Tetragonal SrZn2P from first principles

This crystal was modelled from SrAu2P (I-4m2) by replacing Au by Zn.

Our DFT code relaxed the cell in r2SCAN, with our DFT code's soft PAW datasets, plane waves to 500 eV, Gaussian smearing of 0.1 eV. A copy was also relaxed with PBEsol (our DFT code).

Computing times, on virtual CPUs of a shared AMD EPYC server
Method | k-points | One run
r2SCAN (our DFT code) | 10×10×10 | 48 s on 1 CPU
PBEsol (our DFT code) | 10×10×10 | 32 s on 1 CPU
SCAN+rVV10 (VASP) | 10×10×10 | not given
r2SCAN+rVV10 (VASP) | 10×10×10 | not given
HSE06 (our DFT code) | 8×8×8 | 52 s on 4 CPUs
One run is the wall time to compute the 4-atom cell from scratch, at fixed geometry with those k-points, plus any analysis of its bands, orbitals and charges, which differs between methods.

A machine-learned potential finds that this structure, once disturbed, distorts and gains at least 14 meV per atom. The formation energy's elemental references include orthorhombic P. The plasma energy is the unscreened one, from the bands' slopes on the Fermi surface, which was sampled on a fine grid of its own, and not on the k-mesh. It is not the plasmon's energy, which is shifted by transitions between bands. Among metals that have been measured, Drude fits to optical data mostly come within 10% of such values for simple and noble metals. They are up to about 40% lower for transition metals and their compounds, and lower still for strongly correlated ones. The mean over directions is a root mean square. The product ρλ of resistivity and mean free path follows from the Fermi surface alone, which was sampled on a fine grid of its own, and not on the k-mesh. It assumes one mean free path λ for all electrons, and gives neither ρ nor λ by itself. The smaller it is, the less resistivity a thin film's or wire's surfaces add. As a guide to real films it is rough: among metals that have been measured, fits to resistivity against thickness match it for some, and are larger for most, at times tenfold. The mean over directions is a harmonic one.

The crystal is tetragonal (I-4m2). Its primitive cell in extended XYZ format, in Å:
4
Lattice="0 -4.2445 0 -4.2445 0 0 2.1223 -2.1223 -4.8359" pbc="T T T"
P 0 -2.122 -2.418
Sr 0 0 0
Zn -2.122 -2.122 -1.26
Zn 0 -4.245 -3.576

At 0 K, PBEsol finds no imaginary vibration at the zone centre, though the machine-learned potential PET-OMat-S finds it unstable, with imaginary vibration in a supercell of 32 atoms (down to 49i cm⁻¹).

Property | r2SCAN | PBEsol
Formation energy (eV/atom) | −0.497 | −0.429
Volume per atom (Å³) | 21.78 | 21.15
Drude plasma energy (mean over directions), in eV | 3.83 | 3.87
Resistivity times mean free path, ρλ (mean over directions), in 10⁻¹⁶ Ω m² | 21.4 | 20.8

It has no band gap in r2SCAN. It has none in HSE06 either.